Relaxed structures: ScAlO3

The amount of Mg in ScAlO3 was varied, by putting it in place of one Al atom in cells of 40 and 20 atoms. In each cell the atoms and the lattice relaxed.

Mg substituting for Al in ScAlO3 (R32), 12.5% Mg, spin-polarized, relaxed in PBEsol (VASP):
{"group": "R3", "cell": {"a": 10.186, "c": 13.601}, "sites": [["Al", "3a", 0, 0, 0.6026], ["Al", "9b", 0.0001, 0.5, 0.3967], ["Al", "9b", 0.0029, 0.5, 0.602], ["Mg", "3a", 0, 0, 0.3922], ["O", "9b", 0, 0.6695, 0.3347], ["O", "9b", 0.0006, 0.3601, 0.4977], ["O", "9b", 0.0035, 0.1841, 0.3314], ["O", "9b", 0.0053, 0.8584, 0.5075], ["O", "9b", 0.0267, 0.833, 0.833], ["O", "9b", 0.1635, 0.0029, 0.9987], ["O", "9b", 0.1668, 0.0012, 0.6678], ["O", "9b", 0.1679, 0.693, 0.8343], ["Sc", "3a", 0, 0, 0.1049], ["Sc", "3a", 0, 0, 0.8919], ["Sc", "9b", 0.0001, 0.4984, 0.8935], ["Sc", "9b", 0.0021, 0.5013, 0.1056]]}

Mg substituting for Al in ScAlO3 (R32), 25% Mg, spin-polarized, relaxed in PBEsol (VASP):
20
Lattice="-5.114 0 0 -2.557 -4.4289 0 2.557 -1.4763 9.1222" pbc="T T T"
O -4.241 -4.421 0.026
O -1.708 -2.975 0.026
O -4.279 -1.462 0.026
Al -2.557 -1.476 0.869
Sc -2.557 -4.429 1.433
O -5.849 -4.674 2.257
O -3.256 -2.729 2.257
O -1.123 -1.455 2.257
Sc -5.114 -2.953 3.099
Al -2.557 -1.476 3.658
O -4.428 -4.402 4.52
O -1.598 -2.822 4.52
O -4.202 -1.633 4.52
Mg -2.557 -4.429 5.364
Sc 0 -2.953 6.001
O -1.082 -4.391 6.939
O -3.327 -3.17 6.939
O -0.705 -1.296 6.939
Sc -2.557 -1.476 7.666
Al -2.557 -4.429 8.222
